Crystal record: BaZnGa2Si (I-4m2)

This crystal was derived from BaZnGa2Al (I-4m2) by replacing Al by Si.

How was it computed?
The DFT code relaxed the cell in r2SCAN, with the DFT code's soft PAW datasets, plane waves to 500 eV, Gaussian smearing of 0.1 eV. A copy was also relaxed with PBEsol.

Computing times, on virtual CPUs of a shared AMD EPYC server
Method | k-points | One run
r2SCAN | 9×9×9 | 57 s on 1 CPU
PBEsol | 9×9×9 | 38 s on 1 CPU
HSE06 | 7×7×7 | 66 s on 4 CPUs
One run is the wall time to compute the 5-atom cell from scratch, at fixed geometry with those k-points, plus any analysis of its bands, orbitals and charges, which differs between methods.

The plasma energy is the unscreened one, from the bands' slopes on the Fermi surface, which was sampled on a fine grid of its own, and not on the k-mesh. It is not the plasmon's energy, which is shifted by transitions between bands. Among metals that have been measured, Drude fits to optical data mostly come within 10% of such values for simple and noble metals. They are up to about 40% lower for transition metals and their compounds, and lower still for strongly correlated ones. The mean over directions is a root mean square, and can be far from the value in any one direction: here the values in the basal plane and along c differ by a factor of up to 1.7. The product ρλ of resistivity and mean free path follows from the Fermi surface alone, which was sampled on a fine grid of its own, and not on the k-mesh. It assumes one mean free path λ for all electrons, and gives neither ρ nor λ by itself. The smaller it is, the less resistivity a thin film's or wire's surfaces add. As a guide to real films it is rough: among metals that have been measured, fits to resistivity against thickness match it for some, and are larger for most, at times tenfold. The mean over directions is a harmonic one, and can be far from the value in any one direction: here the values in the basal plane and along c differ by a factor of up to 2.6.

Where are the atoms?
The crystal is tetragonal (I-4m2). Its primitive cell in extended XYZ format, in Å:
5
Lattice="0 -4.5035 0 -4.5035 0 0 2.2517 -2.2517 -5.2992" pbc="T T T"
Si -2.252 -4.503 -2.65
Zn 0 -2.252 -2.65
Ga -2.252 -2.252 -1.314
Ga 0 -4.503 -3.985
Ba 0 0 0

What does the calculation predict?
Method | Formation energy (eV/atom) | Volume per atom (Å³) | Drude plasma energy (mean over directions), in eV | Resistivity times mean free path, ρλ (mean over directions), in 10⁻¹⁶ Ω m²
r2SCAN | −0.345 | 21.49 | 3.87 | 22.3
PBEsol | −0.350 | 20.79 | 3.91 | 21.3

It has no band gap in r2SCAN. It has none in HSE06 either.

What is known of its stability?
At 0 K, the machine-learned potential SevenNet-0 finds no imaginary vibration in a supercell of 40 atoms.